Crystal record: Li2Al2SiS6 (Cc)

Li2Al2SiS6 was built from Li2In2SiS6 (Cc) by replacing In by Ga, then replacing Ga by Al.

Our DFT code relaxed the cell in HSE06, with our DFT code's soft PAW datasets, plane waves to 420 eV, Gaussian smearing of 0.02 eV. A copy was also relaxed with r2SCAN (our DFT code) and r2SCAN+SOC (our DFT code).

Computing times, on virtual CPUs of a shared AMD EPYC server
Method | k-points | One run
HSE06 (our DFT code) | 4×4×2 | 2.1 min on 2 CPUs
r2SCAN (our DFT code) | 4×4×2 | 74 s on 1 CPU
r2SCAN+SOC (our DFT code) | 4×4×2 | 98 s on 2 CPUs
r2SCANh (VASP) | 2×2×1 | not given
One run is the wall time to compute the 22-atom cell from scratch, at fixed geometry with those k-points, plus any analysis of its bands, orbitals and charges, which differs between methods.

The formation energy's elemental references include the S8 molecule.

Property | HSE06 | r2SCAN | r2SCAN+SOC
Band gap (eV) | 4.03 | 3.42 | 3.42
Formation energy (eV/atom) | −1.221 | −1.282 | −1.282
Volume per atom (Å³) | 20.67 | 20.64 | 20.64
Harmonic-mean electron mass (m_e) | 0.416 | 0.422 | 0.422
Harmonic-mean hole mass (m_e) | 0.94 | n/a | n/a

In HSE06 the gap is direct.

At 0 K, PBEsol in our DFT code finds no imaginary vibration at the zone centre.

The crystal is monoclinic, Cc (No. 9), with a = 11.621 Å, b = 7.122 Å, c = 11.557 Å, β = 108.1°. Its sites are Li 4a (0.0026, 0.091, 0.0001), 4a (0.2066, 0.720, 0.1599); Si 4a (0.2757, 0.228, 0.2498); S 4a (0.0071, 0.276, 0.4759), 4a (0.2108, 0.235, 0.0590), 4a (0.2110, 0.010, 0.8159), 4a (0.2161, 0.475, 0.3171), 4a (0.4040, 0.197, 0.6236), 4a (0.4665, 0.235, 0.3067); Al 4a (0.0185, 0.425, 0.3056), 4a (0.3490, 0.062, 0.0033). Li has 4 S at 2.47 to 2.63 Å; Al has 4 S at 2.27 to 2.29 Å; Si has 4 S at 2.10 to 2.12 Å.